Relaxed structures: HfTaN2

In HfTaN2, every Hf atom was replaced by Ti, Zr, Nb or Mo. Each began in the structure of HfTaN2, and the atoms and the lattice relaxed within its symmetry.

TiTaN2 (P-6m2), relaxed in LDA (VASP):
{"group": "P-6m2", "cell": {"a": 2.92, "c": 5.278}, "sites": [["N", "2i", "2/3", "1/3", 0.2541], ["Ta", "1c", "1/3", "2/3", 0], ["Ti", "1b", 0, 0, 0.5]]}

ZrTaN2 (P-6m2), relaxed in LDA (VASP):
{"group": "P-6m2", "cell": {"a": 3.021, "c": 5.505}, "sites": [["N", "2i", "2/3", "1/3", 0.2378], ["Ta", "1c", "1/3", "2/3", 0], ["Zr", "1b", 0, 0, 0.5]]}

NbTaN2 (P-6m2), relaxed in LDA (VASP):
{"group": "P-6m2", "cell": {"a": 2.939, "c": 5.506}, "sites": [["N", "2i", "2/3", "1/3", 0.2489], ["Nb", "1b", 0, 0, 0.5], ["Ta", "1c", "1/3", "2/3", 0]]}

MoTaN2 (P-6m2), relaxed in LDA (VASP):
{"group": "P-6m2", "cell": {"a": 2.919, "c": 5.44}, "sites": [["Mo", "1b", 0, 0, 0.5], ["N", "2i", "2/3", "1/3", 0.2523], ["Ta", "1c", "1/3", "2/3", 0]]}

NbTaN2 (P-6m2), held on the lattice of HfTaN2, relaxed in LDA (VASP):
{"group": "P-6m2", "cell": {"a": 2.999, "c": 5.48}, "sites": [["N", "2i", "2/3", "1/3", 0.2485], ["Nb", "1b", 0, 0, 0.5], ["Ta", "1c", "1/3", "2/3", 0]]}
